Relaxed structures: Pb2Cd4Se3Te3

In Pb2Cd4Se3Te3, every Pb atom was replaced by Zn or Sn. Each began in the structure of Pb2Cd4Se3Te3, and the atoms and the lattice relaxed within its symmetry.

Pb2Cd4Se3Te3 (Cm), unstable to distortion according to a learned potential, relaxed in HSE06 (VASP):
{"group": "Cm", "cell": {"a": 7.536, "b": 13.519, "c": 8.758, "beta": 114.2}, "sites": [["Cd", "2a", 0.2878, 0.5, 0.4711], ["Cd", "2a", 0.355, 0, 0.0082], ["Cd", "4b", 0.3077, 0.1626, 0.4956], ["Pb", "4b", 0.4171, 0.3343, 0.0446], ["Se", "2a", 0.3976, 0, 0.3419], ["Se", "4b", 0.4226, 0.3306, 0.4031], ["Te", "2a", 0.4499, 0.5, 0.826], ["Te", "4b", 0.4824, 0.1571, 0.8581]]}

Pb2Cd4Se3Te3 (Cm), unstable to distortion according to a learned potential, relaxed in r2SCAN (VASP):
{"group": "Cm", "cell": {"a": 7.5, "b": 13.459, "c": 8.783, "beta": 115.16}, "sites": [["Cd", "2a", 0.2797, 0.5, 0.4631], ["Cd", "2a", 0.3578, 0, 0.0076], ["Cd", "4b", 0.3045, 0.162, 0.5], ["Pb", "4b", 0.4327, 0.3366, 0.0507], ["Se", "2a", 0.3855, 0, 0.3386], ["Se", "4b", 0.4135, 0.3291, 0.3982], ["Te", "2a", 0.448, 0.5, 0.8188], ["Te", "4b", 0.4889, 0.1578, 0.8622]]}

Zn2Cd4Se3Te3 (Cm), relaxed in HSE06 (VASP):
{"group": "Cm", "cell": {"a": 7.615, "b": 13.198, "c": 7.586, "beta": 109.53}, "sites": [["Cd", "2a", 0.3288, 0.5, 0.4864], ["Cd", "2a", 0.3369, 0, 0.0094], ["Cd", "4b", 0.3285, 0.1693, 0.4868], ["Se", "2a", 0.4575, 0, 0.3799], ["Se", "4b", 0.4542, 0.3344, 0.3605], ["Te", "2a", 0.4456, 0.5, 0.8826], ["Te", "4b", 0.4693, 0.1753, 0.8836], ["Zn", "4b", 0.3386, 0.3338, 0.0149]]}

Zn2Cd4Se3Te3 (Cm), relaxed in PBEsol (VASP):
{"group": "Cm", "cell": {"a": 7.537, "b": 13.059, "c": 7.51, "beta": 109.53}, "sites": [["Cd", "2a", 0.3291, 0.5, 0.4867], ["Cd", "2a", 0.3369, 0, 0.009], ["Cd", "4b", 0.3283, 0.1694, 0.4873], ["Se", "2a", 0.4573, 0, 0.3801], ["Se", "4b", 0.4539, 0.3344, 0.3598], ["Te", "2a", 0.4452, 0.5, 0.8828], ["Te", "4b", 0.4699, 0.1757, 0.884], ["Zn", "4b", 0.3387, 0.3339, 0.0146]]}

Zn2Cd4Se3Te3 (Cm), relaxed in r2SCAN (VASP):
{"group": "Cm", "cell": {"a": 7.598, "b": 13.172, "c": 7.566, "beta": 109.5}, "sites": [["Cd", "2a", 0.3281, 0.5, 0.4862], ["Cd", "2a", 0.337, 0, 0.0088], ["Cd", "4b", 0.3279, 0.1695, 0.487], ["Se", "2a", 0.4566, 0, 0.3801], ["Se", "4b", 0.4534, 0.3345, 0.3593], ["Te", "2a", 0.445, 0.5, 0.8832], ["Te", "4b", 0.4708, 0.1759, 0.8845], ["Zn", "4b", 0.3395, 0.3337, 0.015]]}

Sn2Cd4Se3Te3 (Cm), unstable to distortion according to a learned potential, relaxed in HSE06 (VASP):
{"group": "Cm", "cell": {"a": 7.455, "b": 13.328, "c": 8.794, "beta": 114.97}, "sites": [["Cd", "2a", 0.1506, 0.5, 0.0121], ["Cd", "2a", 0.1871, 0.5, 0.4735], ["Cd", "4b", 0.1884, 0.1627, 0.493], ["Se", "2a", 0.4483, 0.5, 0.3403], ["Se", "4b", 0.4825, 0.169, 0.3979], ["Sn", "4b", 0.1224, 0.165, 0.0458], ["Te", "2a", 0.3831, 0.5, 0.8292], ["Te", "4b", 0.3721, 0.1606, 0.8609]]}

Sn2Cd4Se3Te3 (Cm), unstable to distortion according to a learned potential, relaxed in PBEsol (VASP):
{"group": "Cm", "cell": {"a": 7.333, "b": 13.151, "c": 8.56, "beta": 114.23}, "sites": [["Cd", "2a", 0.1472, 0.5, 0.0082], ["Cd", "2a", 0.185, 0.5, 0.4592], ["Cd", "4b", 0.1991, 0.1614, 0.5023], ["Se", "2a", 0.461, 0.5, 0.3348], ["Se", "4b", 0.4843, 0.1719, 0.3878], ["Sn", "4b", 0.1116, 0.1616, 0.0574], ["Te", "2a", 0.3783, 0.5, 0.8177], ["Te", "4b", 0.3693, 0.1614, 0.8676]]}

Sn2Cd4Se3Te3 (Cm), unstable to distortion according to a learned potential, relaxed in r2SCAN (VASP):
{"group": "Cm", "cell": {"a": 7.444, "b": 13.299, "c": 8.757, "beta": 114.77}, "sites": [["Cd", "2a", 0.1511, 0.5, 0.0136], ["Cd", "2a", 0.185, 0.5, 0.469], ["Cd", "4b", 0.1912, 0.162, 0.4954], ["Se", "2a", 0.4512, 0.5, 0.3399], ["Se", "4b", 0.4831, 0.17, 0.3958], ["Sn", "4b", 0.12, 0.1637, 0.0477], ["Te", "2a", 0.3792, 0.5, 0.8249], ["Te", "4b", 0.3725, 0.1608, 0.8625]]}
